Crystal record: Be4Zn3CdSe8 (P1)

Be4Zn3CdSe8 was modelled from BeZnSe2 (Pna21) by replacing 25% of the Zn by Cd in an ordered pattern.

Structure relaxed by r2SCAN in our DFT code. Also run on that structure: the hybrid HSE06 (our DFT code). Relaxed separately: PBEsol (our DFT code).

Computing times, on virtual CPUs of a shared Intel Xeon server
Method | k-points | One run
r2SCAN (our DFT code) | 4×3×4 | 2.3 min on 2 CPUs
PBEsol (our DFT code) | 4×3×4 | 3 min on 1 CPU
OFR2 (VASP) | 4×3×4 | not given
HSE06 (our DFT code) | 2×2×2 | 93 s on 1 CPU
One run is the wall time to compute the 16-atom cell from scratch, at fixed geometry with those k-points, plus any analysis of its bands, orbitals and charges, which differs between methods.

Triclinic, P1 (No. 1), with a = 6.342 Å, b = 6.640 Å, c = 7.747 Å, α = 90.0°, β = 90.0°, γ = 90.0°
Be (0.003, 0.924, 0.375), (0.501, 0.080, 0.622), (0.500, 0.572, 0.874), (0.002, 0.422, 0.130)
Cd (0.997, 0.911, 0.877)
Zn (0.501, 0.090, 0.129), (0.501, 0.588, 0.376), (0.000, 0.414, 0.619)
Se (0.646, 0.931, 0.390), (0.148, 0.076, 0.598), (0.147, 0.544, 0.889), (0.646, 0.433, 0.112), (0.585, 0.903, 0.861), (0.116, 0.105, 0.153), (0.113, 0.602, 0.360), (0.613, 0.403, 0.638)

At 0 K, r2SCAN finds no imaginary vibration at the zone centre. Its r2SCAN energy of mixing from BeZnSe2 and BeCdSe2 in the Pna21 structure is +7 meV/atom.

Property | r2SCAN | HSE06 | PBEsol
Band gap (eV) | 2.92 | 3.39 | 2.31
Formation energy (eV/atom) | −0.860 | n/a | −0.705
Volume per atom (Å³) | 20.39 | n/a | 19.97
Mean static permittivity | 8.8 | n/a | 9.2
Harmonic-mean electron mass (m_e) | 0.200 | n/a | n/a

In r2SCAN the gap is direct; the valence edge is mainly Se p; the conduction edge is mainly Se s and Zn s.